Trigonal CsInO2 from first principles

CsInO2 was derived from NaInO2 (R3m) by replacing Na by Cs.

VASP relaxed the cell in r2SCAN, with PBE PAW potentials (O, In_d, Cs_sv), a 520 eV cutoff, Gaussian smearing of 0.02 eV. That geometry also served for the hybrid HSE06 (VASP). A copy was also relaxed with PBEsol (VASP).

Computing times, on virtual CPUs of a shared Intel Xeon server
Method | k-points | One run
r2SCAN (VASP) | 9×9×9 | 2 min on 1 CPU
PBEsol (VASP) | 9×9×9 | 37 s on 1 CPU
mBJ (VASP) | 9×9×9 | 2 min on 1 CPU
TM (VASP) | 9×9×9 | 2 min on 1 CPU
HSE06 (VASP) | 5×5×5 | 3.2 min on 6 CPUs
r2SCAN0 (VASP) | 5×5×5 | 3.1 min on 6 CPUs
HSE06+BSE (VASP) | 8×8×8 | 21 min on 16 CPUs
One run is the wall time to compute the 4-atom cell from scratch, at fixed geometry with those k-points, plus any analysis of its bands, orbitals and charges, which differs between methods. The time of a method with +BSE in its name includes its semilocal bands and screening, but not the run whose gap it borrows.

For the thermal conductivity, force constants were fitted to randomly displaced supercells, with k-meshes of their own, for the phonons' Boltzmann equation with three-phonon, four-phonon and isotope scattering. The crystal is perfect, ordered and at its 0 K volume, and conduction and scattering by electrons are left out. With r2SCAN or PBEsol, half of about 90 measured crystals came within a fifth and nine in ten within a factor of 2, not counting the softest and most anharmonic, for which no value is given. Where no program gave Born charges under r2SCAN, PBEsol's were used, which in eleven tests changed a value by up to 4%.

The crystal is trigonal (R3m). Its primitive cell in extended XYZ format, in Å:
4
Lattice="-3.4179 0 0 1.7089 -2.96 0 1.7089 0.9867 6.7907" pbc="T T T"
O -1.709 -0.987 2.191
O 0 0 4.398
Cs 0 -1.973 6.76
In 0 -1.973 3.305

At 0 K, r2SCAN finds no imaginary vibration at the zone centre, though the machine-learned potential PET-OMAD-S+D3(BJ) finds a vibration that is very soft or unstable.

Method | Band gap (eV) | Formation energy (eV/atom) | Volume per atom (Å³) | Mean lattice thermal conductivity at 300 K (W/(m K))
r2SCAN | 2.73 | −1.638 | 17.18 | 6.97
HSE06 | 3.61 | n/a | n/a | n/a
PBEsol | 2.18 | −1.510 | 16.83 | 6.35

In r2SCAN the gap is direct; the valence edge is mainly O p. r2SCAN0 typically makes a semiconductor's gap 0.7 eV too wide. The hybrid r2SCAN0 in the program VASP disagrees on the band gap, giving 4.68 eV. Excitons were added by the Bethe-Salpeter equation (HSE06+BSE, in VASP), on r2SCAN bands moved rigidly to the gap of HSE06. The equation's k-mesh and limited bands can put its refractive index 5% off, or 10% near the absorption edge. HSE06's gap is often 1 to 3 eV too narrow in a wide-gap crystal, and about 1 eV in a thin film, which puts the excitons too low by as much, and an index up to 15% too high. In HSE06+BSE, the mean refractive index at 589 nm is 2.19.